Orthorhombic Ba4Se3Te from first principles

This crystal was built from Pb4Se3Te (Pmmm; itself made from PbSe by substitution) by replacing Pb by Ba.

We optimised the atoms and lattice with plane-wave r2SCAN in our DFT code, keeping the symmetry. We then ran the hybrid HSE06 (VASP) on the result. For comparison we relaxed it with PBEsol (our DFT code).

Computing times, on virtual CPUs of a shared AMD EPYC server
Method | k-points | One run
r2SCAN (our DFT code) | 6×4×3 | 69 s on 1 CPU
r2SCAN (VASP) | 6×4×3 | not given
PBEsol (our DFT code) | 6×4×3 | 35 s on 1 CPU
r2SCAN+rVV10 (VASP) | 6×4×3 | not given
TASK (GPAW) | 6×4×3 | not given
DSH (VASP) | 3×2×2 | not given
HSE06 (VASP) | 3×2×2 | not given
One run is the wall time to compute the 8-atom cell from scratch, at fixed geometry with those k-points, plus any analysis of its bands, orbitals and charges, which differs between methods. One run of DSH (VASP) leaves out the run for its permittivity.

Spin-orbit coupling is left out of the properties listed below, though the crystal holds Te. For the thermal conductivity, force constants were fitted to randomly displaced supercells, with k-meshes of their own, for the phonons' Boltzmann equation with three-phonon, four-phonon and isotope scattering. The crystal is perfect, ordered and at its 0 K volume, and conduction and scattering by electrons are left out. With r2SCAN or PBEsol, half of about 90 measured crystals came within a fifth and nine in ten within a factor of 2, not counting the softest and most anharmonic, for which no value is given. Heat that tunnels between modes is added, by Wigner's formula. A random alloy can conduct several times less than an ordered one, and tens of times less if its masses differ widely.

The crystal is orthorhombic (Pmmm). Its primitive cell in fractional coordinates:
a, b, c = 4.767, 6.771, 9.561 Å; α, β, γ = 90°, 90°, 90°
Se 0 0.5 0
Se 0.5 0 0.7533
Se 0.5 0 0.2467
Te 0 0.5 0.5
Ba 0 0 0
Ba 0.5 0.5 0.7625
Ba 0 0 0.5
Ba 0.5 0.5 0.2375

At 0 K, r2SCAN finds no imaginary vibration at the zone centre.

Property | r2SCAN | HSE06 | PBEsol
Band gap (eV) | 2.19 | 2.60 | 1.64
Formation energy (eV/atom) | −2.304 | n/a | −1.986
Volume per atom (Å³) | 38.58 | n/a | 36.81
Mean lattice thermal conductivity at 300 K (W/(m K)) | 3.98 | n/a | 3.96

In r2SCAN the gap is nearly direct; the valence edge is mainly Te p and Se p; the conduction edge is mainly Ba d. The hybrid DSH in the program VASP disagrees on the band gap, giving 3.27 eV.